Relaxed structures: Sc6CuTe2

In Sc6CuTe2, a fraction x of the Te atoms was replaced by Se. Every composition used one cell of 9 atoms with 2 of these sites, and the atoms and the lattice relaxed.

Sc6CuTe2 (P-62m), relaxed in PBEsol (our DFT code):
{"group": "P-62m", "cell": {"a": 7.703, "c": 3.703}, "sites": [["Cu", "1a", 0, 0, 0], ["Sc", "3f", 0, 0.3964, 0], ["Sc", "3g", 0, 0.7555, 0.5], ["Te", "2d", "1/3", "2/3", 0.5]]}

Sc6CuTe2 (P-62m), relaxed in rMS-RPBEl (VASP):
{"group": "P-62m", "cell": {"a": 7.843, "c": 3.776}, "sites": [["Cu", "1a", 0, 0, 0], ["Sc", "3f", 0, 0.3959, 0], ["Sc", "3g", 0, 0.7565, 0.5], ["Te", "2d", "1/3", "2/3", 0.5]]}

Sc6CuTe2 (P-62m), relaxed in HISS (our DFT code):
{"group": "P-62m", "cell": {"a": 7.774, "c": 3.777}, "sites": [["Cu", "1a", 0, 0, 0], ["Sc", "3f", 0, 0.3934, 0], ["Sc", "3g", 0, 0.7569, 0.5], ["Te", "2d", "1/3", "2/3", 0.5]]}

Sc6CuTe2 (P-62m), relaxed in HSE06 (our DFT code):
{"group": "P-62m", "cell": {"a": 7.78, "c": 3.771}, "sites": [["Cu", "1a", 0, 0, 0], ["Sc", "3f", 0, 0.3944, 0], ["Sc", "3g", 0, 0.7569, 0.5], ["Te", "2d", "1/3", "2/3", 0.5]]}

Sc6CuTeSe (P-6), relaxed in PBEsol (our DFT code):
{"group": "P-6", "cell": {"a": 7.575, "c": 3.649}, "sites": [["Cu", "1a", 0, 0, 0], ["Sc", "3j", 0.0132, 0.4079, 0], ["Sc", "3k", 0.0041, 0.7533, 0.5], ["Se", "1d", "1/3", "2/3", 0.5], ["Te", "1f", "2/3", "1/3", 0.5]]}

Sc6CuTeSe (P-6), relaxed in rMS-RPBEl (VASP):
{"group": "P-6", "cell": {"a": 7.725, "c": 3.724}, "sites": [["Cu", "1a", 0, 0, 0], ["Sc", "3j", 0.0126, 0.4064, 0], ["Sc", "3k", 0.0028, 0.7541, 0.5], ["Se", "1d", "1/3", "2/3", 0.5], ["Te", "1f", "2/3", "1/3", 0.5]]}

Sc6CuTeSe (P-6), relaxed in HISS (our DFT code):
{"group": "P-6", "cell": {"a": 7.651, "c": 3.727}, "sites": [["Cu", "1a", 0, 0, 0], ["Sc", "3j", 0.0138, 0.4041, 0], ["Sc", "3k", 0.003, 0.7542, 0.5], ["Se", "1d", "1/3", "2/3", 0.5], ["Te", "1f", "2/3", "1/3", 0.5]]}

Sc6CuTeSe (P-6), relaxed in HSE06 (our DFT code):
{"group": "P-6", "cell": {"a": 7.657, "c": 3.719}, "sites": [["Cu", "1a", 0, 0, 0], ["Sc", "3j", 0.0137, 0.4054, 0], ["Sc", "3k", 0.0033, 0.7544, 0.5], ["Se", "1d", "1/3", "2/3", 0.5], ["Te", "1f", "2/3", "1/3", 0.5]]}

Sc6CuSe2 (P-62m), relaxed in PBEsol (our DFT code):
{"group": "P-62m", "cell": {"a": 7.431, "c": 3.603}, "sites": [["Cu", "1a", 0, 0, 0], ["Sc", "3f", 0, 0.4034, 0], ["Sc", "3g", 0, 0.7459, 0.5], ["Se", "2d", "1/3", "2/3", 0.5]]}
